Relaxed structures: TaNbMo2

One point defect at a time was put into TaNbMo2: Ta-on-Mo antisite (next to 4 Mo and 4 Nb); Ta-on-Mo antisite (next to 4 Mo and 4 Ta). The perfect cell has 32 atoms. Its lattice was held, and the atoms relaxed.

A neutral Ta-on-Mo antisite (next to 4 Mo and 4 Nb) in TaNbMo2 (Pmmm), 32-atom cell, relaxed in r2SCAN:
{"group": "Immm", "cell": {"a": 8.94, "b": 9.279, "c": 12.865}, "sites": [["Mo", "2a", 0, 0, 0], ["Mo", "2b", 0, 0.5, 0.5], ["Mo", "2d", 0, 0.5, 0], ["Mo", "4i", 0, 0, 0.2506], ["Mo", "4j", 0, 0.5, 0.2508], ["Mo", "8l", 0, 0.2486, 0.1246], ["Mo", "8l", 0, 0.2514, 0.3741], ["Nb", "8m", 0.2453, 0.5, 0.1269], ["Nb", "8m", 0.249, 0, 0.1243], ["Ta", "2c", 0, 0, 0.5], ["Ta", "8k", 0.25, 0.25, 0.25], ["Ta", "8n", 0.2489, 0.249, 0.5]]}

A neutral Ta-on-Mo antisite (next to 4 Mo and 4 Nb) in TaNbMo2 (Pmmm), 32-atom cell, relaxed in PBEsol:
{"group": "Immm", "cell": {"a": 8.93, "b": 9.153, "c": 12.773}, "sites": [["Mo", "2b", 0, 0.5, 0.5], ["Mo", "2c", 0, 0, 0.5], ["Mo", "2d", 0, 0.5, 0], ["Mo", "4i", 0, 0, 0.2496], ["Mo", "4j", 0, 0.5, 0.2494], ["Mo", "8l", 0, 0.2488, 0.3753], ["Mo", "8l", 0, 0.2515, 0.1259], ["Nb", "8m", 0.246, 0.5, 0.3734], ["Nb", "8m", 0.2492, 0, 0.3756], ["Ta", "2a", 0, 0, 0], ["Ta", "8k", 0.25, 0.25, 0.25], ["Ta", "8n", 0.2493, 0.2493, 0]]}

A neutral Ta-on-Mo antisite (next to 4 Mo and 4 Ta) in TaNbMo2 (Pmmm), 32-atom cell, relaxed in r2SCAN:
{"group": "Immm", "cell": {"a": 8.94, "b": 9.279, "c": 12.865}, "sites": [["Mo", "2b", 0, 0.5, 0.5], ["Mo", "2c", 0, 0, 0.5], ["Mo", "2d", 0, 0.5, 0], ["Mo", "4i", 0, 0, 0.2494], ["Mo", "4j", 0, 0.5, 0.249], ["Mo", "8l", 0, 0.2485, 0.3754], ["Mo", "8l", 0, 0.2513, 0.126], ["Nb", "8k", 0.25, 0.25, 0.25], ["Nb", "8n", 0.2489, 0.249, 0], ["Ta", "2a", 0, 0, 0], ["Ta", "8m", 0.2451, 0.5, 0.3729], ["Ta", "8m", 0.2492, 0, 0.3757]]}

A neutral Ta-on-Mo antisite (next to 4 Mo and 4 Ta) in TaNbMo2 (Pmmm), 32-atom cell, relaxed in PBEsol:
{"group": "Immm", "cell": {"a": 8.93, "b": 9.153, "c": 12.773}, "sites": [["Mo", "2a", 0, 0, 0], ["Mo", "2b", 0, 0.5, 0.5], ["Mo", "2c", 0, 0, 0.5], ["Mo", "4i", 0, 0, 0.2492], ["Mo", "4j", 0, 0.5, 0.2496], ["Mo", "8l", 0, 0.2485, 0.126], ["Mo", "8l", 0, 0.2513, 0.3754], ["Nb", "8k", 0.25, 0.25, 0.25], ["Nb", "8n", 0.2493, 0.2507, 0], ["Ta", "2d", 0, 0.5, 0], ["Ta", "8m", 0.2457, 0, 0.3732], ["Ta", "8m", 0.2493, 0.5, 0.3756]]}
